Relaxed structures: Ti2Mo2CN

Biaxial strain was applied to Ti2Mo2CN in the (100) plane. Positive strain is tensile. Indices refer to the conventional cell of the ordered crystal (Imm2). On the tetragonal axes of the simpler crystal in which Ti and Mo aren't told apart, (100) is of the type {100}. The atoms and the rest of the lattice relaxed, so that the only stress is the imposed one.

Ti2Mo2CN (Imm2), relaxed in optB88-vdW (CP2K):
{"group": "Imm2", "cell": {"a": 4.216, "b": 4.278, "c": 8.494}, "sites": [["C", "2a", 0, 0, 0.0024], ["Mo", "2a", 0, 0, 0.2455], ["Mo", "2b", 0, 0.5, 0.4884], ["N", "2b", 0, 0.5, 0.2462], ["Ti", "2a", 0, 0, 0.7587], ["Ti", "2b", 0, 0.5, 0.0089]]}

Ti2Mo2CN (Imm2), -1.5% biaxial strain in the (100) plane, relaxed in r2SCAN (VASP):
{"group": "Imm2", "cell": {"a": 4.209, "b": 4.237, "c": 8.375}, "sites": [["C", "2a", 0, 0, 0.9989], ["Mo", "2a", 0, 0, 0.7558], ["Mo", "2b", 0, 0.5, 0.0087], ["N", "2b", 0, 0.5, 0.2521], ["Ti", "2a", 0, 0, 0.2432], ["Ti", "2b", 0, 0.5, 0.4912]]}

Ti2Mo2CN (Imm2), -1.5% biaxial strain in the (100) plane, relaxed in PBEsol (VASP):
{"group": "Imm2", "cell": {"a": 4.155, "b": 4.216, "c": 8.307}, "sites": [["C", "2a", 0, 0, 0], ["Mo", "2a", 0, 0, 0.7562], ["Mo", "2b", 0, 0.5, 0.0071], ["N", "2b", 0, 0.5, 0.251], ["Ti", "2a", 0, 0, 0.2443], ["Ti", "2b", 0, 0.5, 0.4913]]}

Ti2Mo2CN (Imm2), -1.5% biaxial strain in the (100) plane, relaxed in optB88-vdW (CP2K):
{"group": "Imm2", "cell": {"a": 4.214, "b": 4.272, "c": 8.367}, "sites": [["C", "2a", 0, 0, 0.0006], ["Mo", "2a", 0, 0, 0.7546], ["Mo", "2b", 0, 0.5, 0.005], ["N", "2b", 0, 0.5, 0.2519], ["Ti", "2a", 0, 0, 0.2455], ["Ti", "2b", 0, 0.5, 0.4924]]}

Ti2Mo2CN (Imm2), -3% biaxial strain in the (100) plane, relaxed in r2SCAN (VASP):
{"group": "Imm2", "cell": {"a": 4.145, "b": 4.303, "c": 8.247}, "sites": [["C", "2a", 0, 0, 0.0022], ["Mo", "2a", 0, 0, 0.756], ["Mo", "2b", 0, 0.5, 0.0009], ["N", "2b", 0, 0.5, 0.2496], ["Ti", "2a", 0, 0, 0.2485], ["Ti", "2b", 0, 0.5, 0.4927]]}

Ti2Mo2CN (Imm2), -3% biaxial strain in the (100) plane, relaxed in PBEsol (VASP):
{"group": "Imm2", "cell": {"a": 4.092, "b": 4.267, "c": 8.181}, "sites": [["C", "2a", 0, 0, 0.002], ["Mo", "2a", 0, 0, 0.755], ["Mo", "2b", 0, 0.5, 0.0013], ["N", "2b", 0, 0.5, 0.2496], ["Ti", "2a", 0, 0, 0.2488], ["Ti", "2b", 0, 0.5, 0.4933]]}

Ti2Mo2CN (Imm2), -3% biaxial strain in the (100) plane, relaxed in optB88-vdW (CP2K):
{"group": "Imm2", "cell": {"a": 4.15, "b": 4.326, "c": 8.239}, "sites": [["C", "2a", 0, 0, 0.0027], ["Mo", "2a", 0, 0, 0.7536], ["Mo", "2b", 0, 0.5, 0.9985], ["N", "2b", 0, 0.5, 0.2502], ["Ti", "2a", 0, 0, 0.2504], ["Ti", "2b", 0, 0.5, 0.4946]]}

Ti2Mo2CN (Imm2), -4.5% biaxial strain in the (100) plane, relaxed in r2SCAN (VASP):
{"group": "Imm2", "cell": {"a": 4.08, "b": 4.349, "c": 8.12}, "sites": [["C", "2a", 0, 0, 0.0034], ["Mo", "2a", 0, 0, 0.7537], ["Mo", "2b", 0, 0.5, 0.9958], ["N", "2b", 0, 0.5, 0.2487], ["Ti", "2a", 0, 0, 0.253], ["Ti", "2b", 0, 0.5, 0.4953]]}

Ti2Mo2CN (Imm2), -4.5% biaxial strain in the (100) plane, relaxed in PBEsol (VASP):
{"group": "Imm2", "cell": {"a": 4.028, "b": 4.308, "c": 8.054}, "sites": [["C", "2a", 0, 0, 0.0031], ["Mo", "2a", 0, 0, 0.7527], ["Mo", "2b", 0, 0.5, 0.9965], ["N", "2b", 0, 0.5, 0.2488], ["Ti", "2a", 0, 0, 0.2529], ["Ti", "2b", 0, 0.5, 0.496]]}

Ti2Mo2CN (Imm2), -4.5% biaxial strain in the (100) plane, relaxed in optB88-vdW (CP2K):
{"group": "Imm2", "cell": {"a": 4.086, "b": 4.368, "c": 8.112}, "sites": [["C", "2a", 0, 0, 0.0037], ["Mo", "2a", 0, 0, 0.7512], ["Mo", "2b", 0, 0.5, 0.9937], ["N", "2b", 0, 0.5, 0.2494], ["Ti", "2a", 0, 0, 0.2546], ["Ti", "2b", 0, 0.5, 0.4973]]}

Ti2Mo2CN (Imm2), -4.5% biaxial strain in the (100) plane, other dimensions held, relaxed in r2SCAN (VASP):
{"group": "Imm2", "cell": {"a": 4.08, "b": 4.177, "c": 8.12}, "sites": [["C", "2a", 0, 0, 0.0014], ["Mo", "2a", 0, 0, 0.7505], ["Mo", "2b", 0, 0.5, 0.9981], ["N", "2b", 0, 0.5, 0.2511], ["Ti", "2a", 0, 0, 0.2513], ["Ti", "2b", 0, 0.5, 0.4976]]}

Ti2Mo2CN (Imm2), -4.5% biaxial strain in the (100) plane, other dimensions held, relaxed in PBEsol (VASP):
{"group": "Imm2", "cell": {"a": 4.028, "b": 4.167, "c": 8.054}, "sites": [["C", "2a", 0, 0, 0.002], ["Mo", "2a", 0, 0, 0.7508], ["Mo", "2b", 0, 0.5, 0.9978], ["N", "2b", 0, 0.5, 0.2503], ["Ti", "2a", 0, 0, 0.2517], ["Ti", "2b", 0, 0.5, 0.4974]]}

Ti2Mo2CN (Imm2), -4.5% biaxial strain in the (100) plane, other dimensions held, relaxed in optB88-vdW (CP2K):
{"group": "Imm2", "cell": {"a": 4.086, "b": 4.216, "c": 8.112}, "sites": [["C", "2a", 0, 0, 0.0026], ["Mo", "2a", 0, 0, 0.7488], ["Mo", "2b", 0, 0.5, 0.9949], ["N", "2b", 0, 0.5, 0.251], ["Ti", "2a", 0, 0, 0.2535], ["Ti", "2b", 0, 0.5, 0.4992]]}
